Relaxed structures: WO2F2

In WO2F2, every W atom was replaced by Mo or Te. Each began in the structure of WO2F2, and the atoms and the lattice relaxed within its symmetry.

WO2F2 (Pmc21), relaxed in r2SCAN+rVV10 (our DFT code):
{"group": "Pmc2_1", "cell": {"a": 6.452, "b": 3.878, "c": 7.668}, "sites": [["F", "4c", 0.2801, 0.0185, 0.9668], ["O", "2a", 0, 0.0052, 0.7299], ["O", "2a", 0, 0.4959, 0.9826], ["W", "2a", 0, 0.0541, 0.5014]]}

WO2F2 (Pmc21), relaxed in rVV10 (our DFT code):
{"group": "Pmc2_1", "cell": {"a": 6.493, "b": 3.927, "c": 7.77}, "sites": [["F", "4c", 0.283, 0.018, 0.9672], ["O", "2a", 0, 0.0049, 0.7295], ["O", "2a", 0, 0.4969, 0.9824], ["W", "2a", 0, 0.0526, 0.501]]}

WO2F2 (Pmc21), relaxed in LDA (VASP):
{"group": "Pmc2_1", "cell": {"a": 6.289, "b": 3.84, "c": 7.617}, "sites": [["F", "4c", 0.2892, 0.016, 0.9671], ["O", "2a", 0, 0.004, 0.7316], ["O", "2a", 0, 0.4903, 0.9825], ["W", "2a", 0, 0.0498, 0.499]]}

WO2F2 (Pmc21), relaxed in vdW-DF2 (SIESTA):
{"group": "Pmc2_1", "cell": {"a": 6.525, "b": 3.98, "c": 7.881}, "sites": [["F", "4c", 0.2843, 0.0208, 0.9668], ["O", "2a", 0, 0.0047, 0.7292], ["O", "2a", 0, 0.4992, 0.9825], ["W", "2a", 0, 0.0526, 0.5022]]}

MoO2F2 (Pmc21), unstable to distortion according to a learned potential, relaxed in r2SCAN+rVV10 (our DFT code):
{"group": "Pmc2_1", "cell": {"a": 6.381, "b": 3.944, "c": 7.792}, "sites": [["F", "4c", 0.278, 0.0289, 0.9638], ["Mo", "2a", 0, 0.0614, 0.5081], ["O", "2a", 0, 0.0063, 0.7271], ["O", "2a", 0, 0.4935, 0.4846]]}

MoO2F2 (Pmc21), unstable to distortion according to a learned potential, relaxed in rVV10 (our DFT code):
{"group": "Pmc2_1", "cell": {"a": 6.409, "b": 3.995, "c": 7.896}, "sites": [["F", "4c", 0.2809, 0.029, 0.9641], ["Mo", "2a", 0, 0.0603, 0.5079], ["O", "2a", 0, 0.0059, 0.7267], ["O", "2a", 0, 0.4922, 0.4846]]}

MoO2F2 (Pmc21), unstable to distortion according to a learned potential, relaxed in vdW-DF2 (SIESTA):
{"group": "Pmc2_1", "cell": {"a": 6.425, "b": 4.057, "c": 8.011}, "sites": [["F", "4c", 0.2837, 0.0314, 0.964], ["Mo", "2a", 0, 0.0597, 0.5082], ["O", "2a", 0, 0.0055, 0.7267], ["O", "2a", 0, 0.4907, 0.4845]]}

TeO2F2 (P4/mmm), unstable to distortion according to a learned potential, relaxed in r2SCAN+rVV10 (our DFT code):
{"group": "P4/mmm", "cell": {"a": 3.734, "c": 6.434}, "sites": [["F", "2h", 0.5, 0.5, 0.2862], ["O", "2f", 0, 0.5, 0], ["Te", "1c", 0.5, 0.5, 0]]}

TeO2F2 (P4/mmm), unstable to distortion according to a learned potential, relaxed in rVV10 (our DFT code):
{"group": "P4/mmm", "cell": {"a": 3.817, "c": 6.469}, "sites": [["F", "2g", 0, 0, 0.2919], ["O", "2f", 0, 0.5, 0], ["Te", "1a", 0, 0, 0]]}

TeO2F2 (P4/mmm), unstable to distortion according to a learned potential, relaxed in LDA (VASP):
{"group": "P4/mmm", "cell": {"a": 3.741, "c": 6.253}, "sites": [["F", "2h", 0.5, 0.5, 0.2956], ["O", "2f", 0, 0.5, 0], ["Te", "1c", 0.5, 0.5, 0]]}

TeO2F2 (Pmm2), held on the lattice of WO2F2, relaxed in r2SCAN+rVV10 (our DFT code):
{"group": "Pmm2", "cell": {"a": 3.878, "b": 6.459, "c": 3.834}, "sites": [["F", "2g", 0, 0.2851, 0.041], ["O", "1a", 0, 0, 0.541], ["O", "1c", 0.5, 0, 0.0411], ["Te", "1a", 0, 0, 0.041]]}

TeO2F2 (Pmm2), held on the lattice of WO2F2, relaxed in rVV10 (our DFT code):
{"group": "Pmm2", "cell": {"a": 3.927, "b": 6.493, "c": 3.885}, "sites": [["F", "2g", 0, 0.2918, 0.041], ["O", "1a", 0, 0, 0.541], ["O", "1c", 0.5, 0, 0.0412], ["Te", "1a", 0, 0, 0.041]]}
